Crystal record: Bi2CrNiO6 (C2/c)

The starting structure is that of Bi2MnNiO6 (C2), with Mn replaced by Cr.

VASP relaxed the atoms and the lattice in PBE+U, with PBE PAW potentials (O, Cr_pv, Ni_pv, Bi), a 520 eV cutoff, Gaussian smearing of 0.05 eV, U = 3.7 eV on Cr d, U = 6.2 eV on Ni d and 5×5×3 k-points along the computed cell's own vectors. r2SCAN was run once at that geometry, with no U, from the same starting spins. Its potential for Cr has the 3p shell in the core. The spins are collinear and spin–orbit coupling is left out, so no moment has an orbital part. An atom's moment is the part within a sphere round it, so the atoms' moments needn't add up to the cell's. In a test, such moments on V to Ni lay typically 0.2 to 0.4 μB from measured ordered moments. In a test, a search of spin orders like the one below ended with antiparallel spins for three in four known antiferromagnets, and with parallel ones for seven in eight ferromagnets.

Computing times, on virtual CPUs of a shared Intel Xeon server
Method | k-points | Work | Runs | Total CPU time
PBE+U (VASP) | 5×5×3 | 1 cell of 20 atoms, relaxed | 15 | 19 h
r2SCAN (VASP) | 5×5×3 | 1 cell of 20 atoms, fixed geometry | 1 | 70 min
A total includes any relaxation, mostly from another method's geometry, and further runs for band edges, spin states, other properties or references, whose cells and meshes can differ.

The PBE+U formation energy is against the pure elements, each relaxed by the same method but with no U on Cr or Ni. It includes the fitted corrections of Wang et al. (2021) that the Materials Project uses: −0.687 eV for each O, −1.999 eV for each Cr and −2.541 eV for each Ni. In a test on known compounds, such values lay typically 0.05 eV per atom from measured enthalpies, and over 0.18 in one case of ten. It doesn't show whether the crystal is stable against other compounds.

The crystal is monoclinic, C2/c (No. 15), with a = 9.675 Å, b = 5.507 Å, c = 9.764 Å, β = 109.0°. These and the sites are of the conventional cell, and the computed one has 20 atoms.

Element | Site | Position | Spin moment in PBE+U (μB) | Spin moment in r2SCAN (μB)
O | 8f | 0.0881, 0.6891, 0.0815 | 0.00 | 0.02
O | 8f | 0.3394, 0.4575, 0.1098 | −0.02 | 0.00
O | 8f | 0.1508, 0.4525, 0.3407 | −0.04 | −0.03
Cr | 4d | 1/4, 3/4, 0 | 2.28 | 2.30
Ni | 4e | 0, 0.7316, 1/4 | 1.78 | 1.64
Bi | 8f | 0.1317, 0.2806, 0.1201 | 0.02 | 0.02

Property | Method and value
Net spin moment of the 20-atom cell | PBE+U gives 8.00 μB, r2SCAN gives 8.00 μB
Formation energy | PBE+U gives −1.665 eV/atom
Volume | PBE+U gives 12.30 Å³ per atom

In PBE+U the state given has parallel spins, and a gap at the computed k-points. Its spins started with sizes of 4 μB on Cr and 3 μB on Ni. The crystal was first relaxed from a start with parallel spins, and two other patterns of signs were then tried at that geometry. The first state is the one given. The nearest other had antiparallel spins that don't cancel, with a net moment of 4.00 μB for this cell, and lay 13 meV per atom of Cr or Ni above it. An order that wasn't tried may lie lower. The relaxation kept the symmetry of the atoms and their starting spins. Any distortions of under 0.02 Å were then averaged out. The crystal started in the space group C2 and ended in C2/c.